Monoclinic CsRbGeBr3I3 from first principles

CsRbGeBr3I3 was built from Cs2SnBr3I3 (Fmm2; itself made from Cs2SnI6 by substitution) by replacing 50% of the Cs by Rb in an ordered pattern, then replacing Sn by Ge.

Method
PBEsol: plane-wave DFT (VASP), gave the structure
PET-OMAD-S: machine-learned potential, relaxed for itself

Computing times, on virtual CPUs of a shared server
Method | k-points | One run
PBEsol (VASP) | 4×4×4 | not given
rSCAN (GPAW) | 4×4×4 | 6.6 min on 4 CPUs
PET-OMAD-S | n/a | under 1 s on 1 CPU
One run is the wall time to compute the 9-atom cell from scratch, at fixed geometry with those k-points, plus any analysis of its bands, orbitals and charges, which differs between methods.

The formation energy's elemental references include the Br2 molecule and the I2 molecule.

Structure
The crystal is monoclinic (C2). Its primitive cell in JSON:
{"lattice_angstrom": [[5.5427, -0.0126, -5.3911], [5.5427, -5.5095, -0.0121], [0.0, -5.5221, -5.4032]], "species": ["Br", "Br", "Br", "Ge", "I", "I", "I", "Rb", "Cs"], "fractional": [[0.7705, 0.7705, 0.2295], [0.7739, 0.2162, 0.2413], [0.2162, 0.7739, 0.7686], [0.996, 0.996, 0.004], [0.7373, 0.261, 0.7568], [0.261, 0.7373, 0.2449], [0.2438, 0.2438, 0.7562], [0.7564, 0.7564, 0.7436], [0.2449, 0.2449, 0.2551]]}

Ge has 3 Br at 2.50 to 2.52 and 3 I at 2.73 to 2.75 Å.

Properties
Formation energy (eV/atom): PBEsol gives −1.118, PET-OMAD-S gives −1.083
Volume per atom (Å³): PBEsol gives 36.58, PET-OMAD-S gives 36.24

It has no band gap in PBEsol. Local-orbital PBE in the program SIESTA disagrees on the volume per atom, giving 39.91 Å³.

Stability
At 0 K, PET-OMAD-S finds a vibration that is very soft or unstable.